Relaxed structures: Mg2CdZnO4

In Mg2CdZnO4, one Zn atom in 4 was replaced by Al, Cu or Au. All runs used one cell of 32 atoms, in which the atoms and the lattice relaxed.

Al substituting for Zn in Mg2CdZnO4 (P4mm), 1 in 4, relaxed in PBE (VASP):
{"group": "I4mm", "cell": {"a": 6.113, "c": 19.359}, "sites": [["Al", "2a", 0, 0, 0.9751], ["Cd", "8c", 0.2486, 0.2486, 0.6169], ["Mg", "2a", 0, 0, 0.2499], ["Mg", "2a", 0, 0, 0.7537], ["Mg", "4b", 0, 0.5, 0.2539], ["Mg", "8c", 0.2475, 0.2475, 0.3693], ["O", "2a", 0, 0, 0.1438], ["O", "2a", 0, 0, 0.3836], ["O", "2a", 0, 0, 0.6483], ["O", "2a", 0, 0, 0.8803], ["O", "4b", 0, 0.5, 0.1464], ["O", "4b", 0, 0.5, 0.3759], ["O", "8c", 0.2222, 0.2222, 0.9889], ["O", "8c", 0.2489, 0.2489, 0.2662], ["Zn", "2a", 0, 0, 0.4866], ["Zn", "4b", 0, 0.5, 0.4806]]}

Cu substituting for Zn in Mg2CdZnO4 (P4mm), 1 in 4, spin-polarized, relaxed in PBE (VASP):
32
Lattice="-0.0334 6.2166 0 -6.2112 0.0334 0 3.0889 3.0916 9.2664" pbc="T T T"
O -3.153 6.238 1.849
Cd -4.689 1.59 2.264
Cd -1.57 1.567 2.291
Cd -4.702 4.693 2.291
Cd -1.583 4.67 2.264
O -3.136 3.13 2.682
O -0.03 3.113 2.67
O -0.047 6.222 2.706
Mg -3.136 3.13 4.745
Mg -0.03 3.113 4.75
Mg -0.047 6.222 4.773
O -1.62 4.69 4.877
O 1.537 4.673 4.883
Mg -3.153 6.238 4.923
O -1.632 7.77 4.883
O 1.526 7.753 4.877
O -3.136 3.13 6.949
Mg -1.604 4.655 6.931
Mg 1.491 4.677 6.946
O -3.153 6.238 6.948
O -0.047 6.222 6.912
Mg -1.586 7.766 6.946
Mg 1.509 7.788 6.931
O -0.03 3.113 7.004
Cu -3.136 3.13 8.977
Zn -3.153 6.238 9
Zn -0.047 6.222 8.991
Zn -0.03 3.113 9.095
O -1.798 4.55 9.056
O 1.395 4.898 9.104
O -1.489 7.545 9.104
O 1.704 7.893 9.056

Au substituting for Zn in Mg2CdZnO4 (P4mm), 1 in 4, spin-polarized, relaxed in PBE (VASP):
32
Lattice="-0.073 6.244 0 -6.2556 0.073 0 3.0913 3.0855 9.3538" pbc="T T T"
Cd -1.585 1.575 2.264
Cd -4.755 4.738 2.264
Cd -4.715 1.614 2.385
Cd -1.625 4.699 2.385
O -0.043 3.12 2.618
O -3.207 6.279 2.619
O -3.17 3.157 2.655
O -0.079 6.242 2.739
Mg -0.043 3.12 4.76
Mg -3.17 3.157 4.753
Mg -0.079 6.242 4.809
Mg -3.207 6.279 4.759
O -1.627 4.701 4.885
O 1.499 4.662 4.886
O -1.657 7.822 4.886
O 1.469 7.783 4.885
O -3.17 3.157 6.872
Mg 1.482 4.649 6.915
Mg -1.669 4.697 6.913
O -0.079 6.242 6.944
Mg -1.641 7.835 6.915
Mg 1.51 7.787 6.913
O -0.043 3.12 6.98
O -3.207 6.279 6.974
Zn -0.043 3.12 9.026
Zn -0.079 6.242 9.023
Zn -3.207 6.279 9.023
O 1.156 4.736 9.174
O -1.819 4.811 9.161
O -1.314 7.748 9.174
O 1.661 7.673 9.161
Au -3.17 3.157 9.281
